Crystal record: Hf8N5 (P-4m2)

The starting structure is that of Ti8N5 (P-4m2), with Ti replaced by Hf.

How was it computed?
We optimised the atoms and lattice with plane-wave r2SCAN in VASP, keeping the symmetry. For comparison we relaxed it with the machine-learned potential PET-OMat-S.

Computing times, on virtual CPUs of a shared AMD EPYC server
Method | k-points | One run
r2SCAN (VASP) | 7×7×3 | not given
r2SCAN (GPAW) | 7×7×3 | 16 min on 8 CPUs
rSCAN (VASP) | 7×7×3 | not given
PET-OMat-S | n/a | under 1 s on 1 CPU
One run is the wall time to compute the 13-atom cell from scratch, at fixed geometry with those k-points, plus any analysis of its bands, orbitals and charges, which differs between methods.

The density of states is a broadened average over interpolated bands, and can be 20% or more from the value at the Fermi level itself. The k-mesh alone can make changes of about 3% in the density of states, so its trend here is hardly resolved.

Where are the atoms?
The crystal is tetragonal (P-4m2). Its primitive cell in POSCAR format:
Hf8N5
1.0
0 3.1715 -3.1715
0 3.1715 3.1715
9.1386 0 0
N Hf
5 8
Direct
0.5 0.5 0
0 0 0.5
0 0.5 0.7539
0.5 0 0.2461
0 0 0
0 0 0.7437
0.5 0.5 0.2456
0.5 0 0.011
0 0.5 0.5106
0 0 0.2563
0.5 0.5 0.7544
0 0.5 0.989
0.5 0 0.4894

What does the calculation predict?
Method | Formation energy (eV/atom) | Volume per atom (Å³) | Bulk modulus (GPa) | Density of states within 0.4 eV of E_F (states/eV per atom)
r2SCAN | −1.558 | 14.14 | n/a | 0.42
PET-OMat-S | −1.433 | 14.35 | 196 | n/a

It has no band gap in r2SCAN, and the states at the Fermi level are mainly Hf d.

What is known of its stability?
At 0 K, PET-OMat-S finds no imaginary vibration in a supercell of 52 atoms.